Monoclinic RbAg2TlSe2 from first principles

RbAg2TlSe2 was derived from NaAg2TlSe2 (P-3m1) by replacing Na by Rb, then rearranging the Rb and Tl atoms into a pattern of space group C2/m.

Method
The geometry is from HSE06 (VASP, 450 eV cutoff) under symmetry constraints. Values from r2SCAN (VASP) follow a separate relaxation.

Computing times, on virtual CPUs of a shared Intel Xeon server
Method | k-points | One run
HSE06 (VASP) | 2×2×2 | 22 min on 16 CPUs
r2SCAN (VASP) | 3×3×2 | 3.5 min on 8 CPUs
mBEEF (VASP) | 3×3×2 | 4.4 min on 6 CPUs
B3PW91 (VASP) | 2×2×1 | 3.8 min on 16 CPUs
One run is the wall time to compute the 24-atom cell from scratch, at fixed geometry with those k-points, plus any analysis of its bands, orbitals and charges, which differs between methods. Semilocal runs correct the energies, forces and stresses of HSE06 (VASP) for a coarse k-mesh, and a single run's time leaves them out.

Spin-orbit coupling is left out of the properties listed below, though the crystal holds Tl. The HSE06 k-mesh is coarse, which can put its gap about 0.1 eV off.

Properties
Property | Method and value
Band gap (eV) | HSE06 gives 1.20, r2SCAN gives 0.69
Formation energy (eV/atom) | HSE06 gives −0.553, r2SCAN gives −0.560
Volume per atom (Å³) | HSE06 gives 28.68, r2SCAN gives 28.04

In HSE06 the gap is direct in this ordered cell; the valence edge is mainly Se p and Ag d; the conduction edge is mainly Ag s and Se s. PBEsol in the program VASP disagrees on the band gap, giving 0.28 eV. Local-orbital LDA in the program SIESTA disagrees on the band gap, giving 0.35 eV.

Stability
At 0 K, the machine-learned potential PET-MAD-S 1.6 finds it unstable, with imaginary vibration at the zone centre (down to 28i cm⁻¹). In HSE06 another ordering, of space group P-3m1, lies 7 meV/atom lower.

Structure
The crystal is monoclinic, C2/m (No. 12), with a = 15.785 Å, b = 9.089 Å, c = 9.595 Å, β = 90.0°. Its sites are Rb 2a (0, 0, 0), 4e (1/4, 1/4, 0), 2c (0, 0, 1/2); Tl 2b (0, 1/2, 0), 4f (1/4, 1/4, 1/2), 2d (0, 1/2, 1/2); Se 8j (0.0837, 0.250, 0.252), 4i (0.1662, 0, 0.744), 4i (0.3337, 0, 0.254); Ag 8j (0.4173, 0.246, 0.261), 4i (0.1685, 0, 0.267), 4i (0.6665, 0, 0.269).